Magnetic moments of Fe4Ti2Mn2Ge7 (I4/mmm)

The starting structure is that of Co4Ti4Si7 (I4/mmm), with the Ti on one of its sites replaced by Mn, Si replaced by Ge, and Co replaced by Fe.

Method
VASP relaxed the atoms and the lattice in PBE, with PBE PAW potentials (Ti_pv, Mn_pv, Fe_pv, Ge_d), a 520 eV cutoff, Gaussian smearing of 0.1 eV and 6×6×6 k-points along the computed cell's own vectors. The spins are collinear and spin–orbit coupling is left out, so no moment has an orbital part. An atom's moment is the part within a sphere round it, so the atoms' moments needn't add up to the cell's. In a test, such moments on V to Ni lay typically 0.2 to 0.4 μB from measured ordered moments. In a test, a search of spin orders like the one below ended with antiparallel spins for three in four known antiferromagnets, and with parallel ones for seven in eight ferromagnets.

Computing times, on virtual CPUs of a shared server
Method | k-points | Work | Runs | Total CPU time
PBE (VASP) | 6×6×6 | 1 cell of 30 atoms, relaxed | 5 | 33 h
A total includes any relaxation, mostly from another method's geometry, and further runs for band edges, spin states, other properties or references, whose cells and meshes can differ.

The PBE formation energy is against the pure elements, each relaxed by the same method, and has no fitted corrections. In a test on known compounds, such values lay typically 0.05 eV per atom from measured enthalpies, and over 0.18 in one case of ten. It doesn't show whether the crystal is stable against other compounds.

Results
Net spin moment of the 30-atom cell: PBE gives 23.60 μB
Formation energy: PBE gives −0.235 eV/atom
Volume: PBE gives 14.14 Å³ per atom

In PBE the state given has parallel spins, and no gap or one of under 0.1 eV. Its spins started with sizes of 4 μB on Mn and 3 μB on Fe. The crystal was first relaxed from a start with parallel spins, and two other patterns of signs were then tried at that geometry. The first state is the one given. The nearest other had antiparallel spins that don't cancel, with a net moment of 16.81 μB for this cell, and lay 22 meV per atom of Fe or Mn above it. An order that wasn't tried may lie lower. The relaxation kept the symmetry of the atoms and their starting spins. Any distortions of under 0.02 Å were then averaged out.

Structure
The crystal is tetragonal (I4/mmm). Its 30-atom cell in JSON:
{"lattice_angstrom": [[0.0, 0.0, -4.9975], [6.5149, -6.5149, -2.4987], [-6.5149, -6.5149, 2.4987]], "species": ["Ti", "Ti", "Ti", "Ti", "Mn", "Mn", "Mn", "Mn", "Fe", "Fe", "Fe", "Fe", "Fe", "Fe", "Fe", "Fe", "Ge", "Ge", "Ge", "Ge", "Ge", "Ge", "Ge", "Ge", "Ge", "Ge", "Ge", "Ge", "Ge", "Ge"], "fractional": [[0.8651, 0.0, 0.7301], [0.1349, 0.0, 0.2699], [0.8651, 0.2699, 0.0], [0.1349, 0.7301, 0.0], [0.3176, 0.1824, 0.8176], [0.6824, 0.8176, 0.1824], [0.5, 0.1824, 0.1824], [0.5, 0.8176, 0.8176], [0.0982, 0.5, 0.1963], [0.4018, 0.5, 0.8037], [0.0982, 0.8037, 0.5], [0.4018, 0.1963, 0.5], [0.5982, 0.8037, 0.5], [0.9018, 0.1963, 0.5], [0.5982, 0.5, 0.1963], [0.9018, 0.5, 0.8037], [0.6964, 0.0, 0.3928], [0.3036, 0.0, 0.6072], [0.6964, 0.6072, 0.0], [0.3036, 0.3928, 0.0], [0.7198, 0.2802, 0.7198], [0.2802, 0.7198, 0.2802], [0.0, 0.2802, 0.2802], [0.0, 0.7198, 0.7198], [0.0992, 0.4008, 0.5992], [0.9008, 0.5992, 0.4008], [0.5, 0.4008, 0.4008], [0.5, 0.5992, 0.5992], [0.2458, 0.0, 0.0], [0.7542, 0.0, 0.0]]}

Spin moments in μB, in the same order of atoms:
PBE: −0.02 −0.02 −0.02 −0.02 3.24 3.24 3.24 3.24 1.46 1.46 1.46 1.46 1.46 1.46 1.46 1.46 −0.08 −0.08 −0.08 −0.08 −0.06 −0.06 −0.06 −0.06 −0.06 −0.06 −0.06 −0.06 −0.06 −0.06